Relaxed structures: Cu3VSe4

In Cu3VSe4, a fraction x of the Se atoms was replaced by S. Every composition used one cell of 8 atoms with 4 of these sites, and the atoms and the lattice relaxed.

Cu3VSe2S2 (Cmm2), relaxed in PBEsol (VASP):
{"group": "Cmm2", "cell": {"a": 7.519, "b": 7.809, "c": 5.414}, "sites": [["Cu", "2a", 0, 0, 0.4938], ["Cu", "4c", 0.25, 0.25, 0.0108], ["S", "4e", 0, 0.2294, 0.2383], ["Se", "4d", 0.244, 0.5, 0.7537], ["V", "2a", 0, 0, 0.0006]]}
